Relaxed structures: Ag2HgSiSe3Te

Biaxial strain was applied to Ag2HgSiSe3Te in the (001) plane. Positive strain is tensile. Indices refer to the conventional cell of the ordered crystal (Cm). The atoms and the rest of the lattice relaxed, so that the only stress is the imposed one.

Ag2HgSiSe3Te (Cm), relaxed in LDA (CP2K):
{"group": "Cm", "cell": {"a": 8.434, "b": 8.259, "c": 7.199, "beta": 124.75}, "sites": [["Ag", "4b", 0.4876, 0.2718, 0.998], ["Hg", "2a", 0.0191, 0.5, 0.5122], ["Se", "2a", 0.1322, 0, 0.2928], ["Se", "4b", 0.1234, 0.2229, 0.7545], ["Si", "2a", 0.0266, 0, 0.5225], ["Te", "2a", 0.1637, 0.5, 0.2503]]}

Ag2HgSiSe3Te (Cm), -0.75% biaxial strain in the (001) plane, relaxed in r2SCAN (our DFT code):
{"group": "Cm", "cell": {"a": 8.469, "b": 8.311, "c": 7.392, "beta": 123.88}, "sites": [["Ag", "4b", 0.4867, 0.2732, 0.0009], ["Hg", "2a", 0.0207, 0.5, 0.5054], ["Se", "2a", 0.1341, 0, 0.3013], ["Se", "4b", 0.1191, 0.221, 0.748], ["Si", "2a", 0.0278, 0, 0.5251], ["Te", "2a", 0.1694, 0.5, 0.2534]]}

Ag2HgSiSe3Te (Cm), -0.75% biaxial strain in the (001) plane, relaxed in PBEsol (our DFT code):
{"group": "Cm", "cell": {"a": 8.42, "b": 8.27, "c": 7.281, "beta": 124.25}, "sites": [["Ag", "4b", 0.4881, 0.2707, 0.0003], ["Hg", "2a", 0.019, 0.5, 0.5086], ["Se", "2a", 0.1317, 0, 0.2935], ["Se", "4b", 0.1223, 0.223, 0.7528], ["Si", "2a", 0.027, 0, 0.5237], ["Te", "2a", 0.1651, 0.5, 0.2508]]}

Ag2HgSiSe3Te (Cm), -0.75% biaxial strain in the (001) plane, relaxed in HSE06 (our DFT code):
{"group": "Cm", "cell": {"a": 8.442, "b": 8.31, "c": 7.455, "beta": 123.64}, "sites": [["Ag", "4b", 0.4944, 0.2679, 0.0008], ["Hg", "2a", 0.0096, 0.5, 0.505], ["Se", "2a", 0.1272, 0, 0.2977], ["Se", "4b", 0.122, 0.2213, 0.7448], ["Si", "2a", 0.0257, 0, 0.5252], ["Te", "2a", 0.1684, 0.5, 0.2637]]}

Ag2HgSiSe3Te (Cm), +0.75% biaxial strain in the (001) plane, relaxed in r2SCAN (our DFT code):
{"group": "Cm", "cell": {"a": 8.597, "b": 8.437, "c": 7.327, "beta": 124.85}, "sites": [["Ag", "4b", 0.4878, 0.2708, 0.0004], ["Hg", "2a", 0.0176, 0.5, 0.5036], ["Se", "2a", 0.1315, 0, 0.2993], ["Se", "4b", 0.1208, 0.2202, 0.7496], ["Si", "2a", 0.0284, 0, 0.5263], ["Te", "2a", 0.1689, 0.5, 0.2538]]}

Ag2HgSiSe3Te (Cm), +0.75% biaxial strain in the (001) plane, relaxed in PBEsol (our DFT code):
{"group": "Cm", "cell": {"a": 8.547, "b": 8.395, "c": 7.214, "beta": 125.25}, "sites": [["Ag", "4b", 0.489, 0.2688, 0.9999], ["Hg", "2a", 0.0167, 0.5, 0.5076], ["Se", "2a", 0.1295, 0, 0.2916], ["Se", "4b", 0.1237, 0.2223, 0.7543], ["Si", "2a", 0.0274, 0, 0.5245], ["Te", "2a", 0.1645, 0.5, 0.2509]]}

Ag2HgSiSe3Te (Cm), +0.75% biaxial strain in the (001) plane, relaxed in HSE06 (our DFT code):
{"group": "Cm", "cell": {"a": 8.57, "b": 8.436, "c": 7.39, "beta": 124.55}, "sites": [["Ag", "4b", 0.4949, 0.2664, 0.0005], ["Hg", "2a", 0.0075, 0.5, 0.503], ["Se", "2a", 0.1254, 0, 0.2962], ["Se", "4b", 0.1232, 0.2204, 0.7462], ["Si", "2a", 0.0263, 0, 0.5263], ["Te", "2a", 0.1683, 0.5, 0.2638]]}

Ag2HgSiSe3Te (Cm), +1.5% biaxial strain in the (001) plane, relaxed in r2SCAN (our DFT code):
{"group": "Cm", "cell": {"a": 8.661, "b": 8.5, "c": 7.294, "beta": 125.34}, "sites": [["Ag", "4b", 0.4884, 0.2698, 0.0001], ["Hg", "2a", 0.0161, 0.5, 0.5027], ["Se", "2a", 0.1301, 0, 0.2983], ["Se", "4b", 0.1217, 0.2198, 0.7504], ["Si", "2a", 0.0286, 0, 0.5268], ["Te", "2a", 0.1686, 0.5, 0.2539]]}

Ag2HgSiSe3Te (Cm), +1.5% biaxial strain in the (001) plane, relaxed in PBEsol (our DFT code):
{"group": "Cm", "cell": {"a": 8.611, "b": 8.457, "c": 7.179, "beta": 125.77}, "sites": [["Ag", "4b", 0.4894, 0.268, 0.9997], ["Hg", "2a", 0.0158, 0.5, 0.5071], ["Se", "2a", 0.1285, 0, 0.2907], ["Se", "4b", 0.1244, 0.2219, 0.7551], ["Si", "2a", 0.0277, 0, 0.5249], ["Te", "2a", 0.1641, 0.5, 0.2507]]}

Ag2HgSiSe3Te (Cm), +1.5% biaxial strain in the (001) plane, relaxed in HSE06 (our DFT code):
{"group": "Cm", "cell": {"a": 8.633, "b": 8.499, "c": 7.358, "beta": 125.01}, "sites": [["Ag", "4b", 0.4951, 0.2657, 0.0004], ["Hg", "2a", 0.0064, 0.5, 0.5019], ["Se", "2a", 0.1246, 0, 0.2956], ["Se", "4b", 0.1237, 0.22, 0.747], ["Si", "2a", 0.0267, 0, 0.527], ["Te", "2a", 0.1683, 0.5, 0.2637]]}

Ag2HgSiSe3Te (Cm), +1.5% biaxial strain in the (001) plane, relaxed in LDA (CP2K):
{"group": "Cm", "cell": {"a": 8.56, "b": 8.382, "c": 7.129, "beta": 125.77}, "sites": [["Ag", "4b", 0.4879, 0.27, 0.9976], ["Hg", "2a", 0.0179, 0.5, 0.512], ["Se", "2a", 0.1305, 0, 0.291], ["Se", "4b", 0.1245, 0.2222, 0.7559], ["Si", "2a", 0.0271, 0, 0.5229], ["Te", "2a", 0.1633, 0.5, 0.25]]}

Ag2HgSiSe3Te (Cm), +1.5% biaxial strain in the (001) plane, other dimensions held, relaxed in r2SCAN (our DFT code):
{"group": "Cm", "cell": {"a": 8.661, "b": 8.5, "c": 7.393, "beta": 124.75}, "sites": [["Ag", "4b", 0.4919, 0.2676, 0.0001], ["Hg", "2a", 0.0099, 0.5, 0.5009], ["Se", "2a", 0.1261, 0, 0.2965], ["Se", "4b", 0.1233, 0.2197, 0.749], ["Si", "2a", 0.0279, 0, 0.5276], ["Te", "2a", 0.1692, 0.5, 0.2597]]}

Ag2HgSiSe3Te (Cm), +1.5% biaxial strain in the (001) plane, other dimensions held, relaxed in PBEsol (our DFT code):
{"group": "Cm", "cell": {"a": 8.611, "b": 8.457, "c": 7.283, "beta": 125.14}, "sites": [["Ag", "4b", 0.4933, 0.2658, 0.9996], ["Hg", "2a", 0.0091, 0.5, 0.5055], ["Se", "2a", 0.1238, 0, 0.2883], ["Se", "4b", 0.1265, 0.2217, 0.7538], ["Si", "2a", 0.0267, 0, 0.5255], ["Te", "2a", 0.1644, 0.5, 0.2568]]}

Ag2HgSiSe3Te (Cm), +1.5% biaxial strain in the (001) plane, other dimensions held, relaxed in HSE06 (our DFT code):
{"group": "Cm", "cell": {"a": 8.633, "b": 8.499, "c": 7.458, "beta": 124.49}, "sites": [["Ag", "4b", 0.4968, 0.2643, 0.0005], ["Hg", "2a", 0.0038, 0.5, 0.5011], ["Se", "2a", 0.1231, 0, 0.2959], ["Se", "4b", 0.1238, 0.2198, 0.7452], ["Si", "2a", 0.0264, 0, 0.5272], ["Te", "2a", 0.1691, 0.5, 0.2673]]}
